Relaxed structures: Al2PBi

In Al2PBi, a fraction x of the Al atoms was replaced by Ga. Every composition used one cell of 8 atoms with 4 of these sites, and the atoms and the lattice relaxed.

Al3GaP2Bi2 (C2), relaxed in PBEsol (our DFT code):
{"group": "C2", "cell": {"a": 13.042, "b": 5.903, "c": 5.903, "beta": 116.89}, "sites": [["Al", "2b", 0, 0.1728, 0.5], ["Al", "4c", 0.2499, 0.1242, 0.3], ["Bi", "4c", 0.1259, 0.8742, 0.8762], ["Ga", "2a", 0, 0.5797, 0], ["P", "4c", 0.1244, 0.3753, 0.3738]]}

Al3GaP2Bi2 (C2), relaxed in r2SCAN (our DFT code):
{"group": "C2", "cell": {"a": 13.082, "b": 5.915, "c": 5.916, "beta": 116.84}, "sites": [["Al", "2a", 0, 0.422, 0], ["Al", "4c", 0.2499, 0.3742, 0.7987], ["Bi", "4c", 0.1259, 0.1246, 0.376], ["Ga", "2b", 0, 0.8306, 0.5], ["P", "4c", 0.1247, 0.6249, 0.8745]]}

Al3GaP2Bi2 (C2), relaxed in PBEsol+D3(BJ) (GPAW):
{"group": "C2", "cell": {"a": 12.924, "b": 5.849, "c": 5.852, "beta": 116.82}, "sites": [["Al", "2a", 0, 0.4221, 0], ["Al", "4c", 0.2498, 0.3736, 0.7993], ["Bi", "4c", 0.1261, 0.1247, 0.3757], ["Ga", "2b", 0, 0.8322, 0.5], ["P", "4c", 0.1248, 0.6245, 0.8748]]}

AlGaPBi (Cc), relaxed in PBEsol (our DFT code):
{"group": "Cc", "cell": {"a": 8.341, "b": 8.34, "c": 7.151, "beta": 125.67}, "sites": [["Al", "4a", 0.4756, 0.0999, 0.7502], ["Bi", "4a", 0.3758, 0.3755, 0.5], ["Ga", "4a", 0.024, 0.1484, 0.7498], ["P", "4a", 0.3746, 0.1256, 0]]}

AlGaPBi (Cc), relaxed in PBEsol+D3(BJ) (GPAW):
{"group": "Cc", "cell": {"a": 8.272, "b": 8.27, "c": 7.088, "beta": 125.56}, "sites": [["Al", "4a", 0.4764, 0.1, 0.7504], ["Bi", "4a", 0.3753, 0.3747, 0.4999], ["Ga", "4a", 0.0229, 0.1467, 0.7497], ["P", "4a", 0.3754, 0.1249, 0]]}

AlGa3P2Bi2 (C2), relaxed in PBEsol (our DFT code):
{"group": "C2", "cell": {"a": 13.008, "b": 5.894, "c": 5.891, "beta": 116.92}, "sites": [["Al", "2a", 0, 0.1762, 0], ["Bi", "4c", 0.1242, 0.8741, 0.8736], ["Ga", "2b", 0, 0.5756, 0.5], ["Ga", "4c", 0.2499, 0.1246, 0.703], ["P", "4c", 0.1256, 0.3755, 0.3762]]}

AlGa3P2Bi2 (C2), relaxed in r2SCAN (our DFT code):
{"group": "C2", "cell": {"a": 13.055, "b": 5.909, "c": 5.906, "beta": 116.88}, "sites": [["Al", "2b", 0, 0.575, 0.5], ["Bi", "4c", 0.1243, 0.8756, 0.8748], ["Ga", "2a", 0, 0.1732, 0], ["Ga", "4c", 0.2499, 0.6255, 0.2961], ["P", "4c", 0.1254, 0.3748, 0.3752]]}

AlGa3P2Bi2 (C2), relaxed in PBEsol+D3(BJ) (GPAW):
{"group": "C2", "cell": {"a": 12.914, "b": 5.851, "c": 5.845, "beta": 116.82}, "sites": [["Al", "2b", 0, 0.5747, 0.5], ["Bi", "4c", 0.1241, 0.8754, 0.8739], ["Ga", "2a", 0, 0.1715, 0], ["Ga", "4c", 0.2498, 0.6262, 0.2938], ["P", "4c", 0.1253, 0.3754, 0.3754]]}

Ga2PBi (I-42d), relaxed in HSE06 (our DFT code):
{"group": "I-42d", "cell": {"a": 5.908, "c": 11.641}, "sites": [["Bi", "4a", 0, 0, 0], ["Ga", "8d", 0.2032, 0.75, 0.625], ["P", "4b", 0, 0, 0.5]]}

Ga2PBi (I-42d), relaxed in PBEsol+D3(BJ) (GPAW):
{"group": "I-42d", "cell": {"a": 5.847, "c": 11.517}, "sites": [["Bi", "4a", 0, 0, 0], ["Ga", "8d", 0.2045, 0.75, 0.625], ["P", "4b", 0, 0, 0.5]]}
